Relaxed structures: LiNiCdIn

Films of LiNiCdIn with (110) faces were cut to different thicknesses. Each has the bulk's composition, and bare surfaces. The in-plane lattice was held at the bulk's, and all atoms relaxed.

The (110) surface of LiNiCdIn (F-43m), 4.5 Å film, relaxed in PBE (Quantum ESPRESSO):
8
Lattice="6.3842 0 0 0 4.5143 0 0 0 15.2616" pbc="T T F"
Li 1.548 0 6.255
Cd 3.364 2.257 6.393
In 6.209 2.257 6.466
Ni 4.839 0 6.944
Ni 1.647 2.257 8.318
In 3.017 0 8.796
Cd 0.171 0 8.869
Li 4.74 2.257 9.007

The (110) surface of LiNiCdIn (F-43m), 6.8 Å film, relaxed in PBE (Quantum ESPRESSO):
12
Lattice="6.3842 0 0 0 4.5143 0 0 0 17.5231" pbc="T T F"
Li 1.592 0 6.159
In 6.308 2.257 6.409
Cd 3.24 2.257 6.453
Ni 4.818 0 6.747
Cd 0.122 0 8.762
In 3.091 0 8.762
Ni 1.582 2.257 8.762
Li 4.787 2.257 8.762
Ni 4.818 0 10.776
Cd 3.24 2.257 11.07
In 6.308 2.257 11.114
Li 1.592 0 11.364

The (110) surface of LiNiCdIn (F-43m), 9.0 Å film, relaxed in PBE (Quantum ESPRESSO):
16
Lattice="6.3842 0 0 0 4.5143 0 0 0 19.7847" pbc="T T F"
Li 1.56 0 6.179
Cd 3.236 2.257 6.444
In 6.278 2.257 6.382
Ni 4.834 0 6.696
In 3.148 0 8.712
Cd 0.071 0 8.756
Ni 1.596 2.257 8.806
Li 4.813 2.257 8.767
Li 1.621 0 11.018
Ni 4.789 0 10.978
Cd 3.263 2.257 11.028
In 6.34 2.257 11.073
Ni 1.642 2.257 13.089
Cd 0.044 0 13.341
In 3.086 0 13.403
Li 4.752 2.257 13.606
